Relaxed structures: GeSb2Se2Te2

One point defect at a time was put into a sheet of GeSb2Se2Te2: Ge vacancy; Sb vacancy (site 2 of 2). The perfect cell has 28 atoms. Its lattice was held, and the atoms relaxed.

A neutral Ge vacancy in a sheet of GeSb2Se2Te2, 28-atom cell, relaxed in rVV10:
27
Lattice="-8.3672 0 0 4.1836 -7.2462 0 0 0 23.8705" pbc="T T F"
Te -2.113 -3.636 6.443
Te 2.075 -3.633 6.431
Te -4.206 -0.012 6.443
Te -0.005 -0.003 6.442
Sb 2.07 -6.038 8.217
Sb -4.206 -2.428 8.241
Sb -0.011 -2.434 8.217
Sb -2.111 -6.05 8.257
Se -4.201 -4.837 10.107
Se -0.005 -4.833 10.101
Se -6.289 -1.22 10.107
Se -2.121 -1.224 10.114
Sb -2.123 -3.607 11.954
Sb 2.065 -3.638 12.029
Sb -4.186 -0.035 11.954
Sb -0.02 -0.012 12.016
Te 2.061 -6.07 13.802
Te -2.11 -6.049 13.786
Te -4.171 -2.408 13.78
Te -0.042 -2.426 13.802
Ge -4.049 -5.034 16.186
Ge -6.385 -0.99 16.186
Se 0.12 -7.155 17.089
Se -1.953 -3.565 17.089
Ge -0.026 -4.846 17.261
Se -4.087 -7.19 17.375
Se 2.032 -3.658 17.393
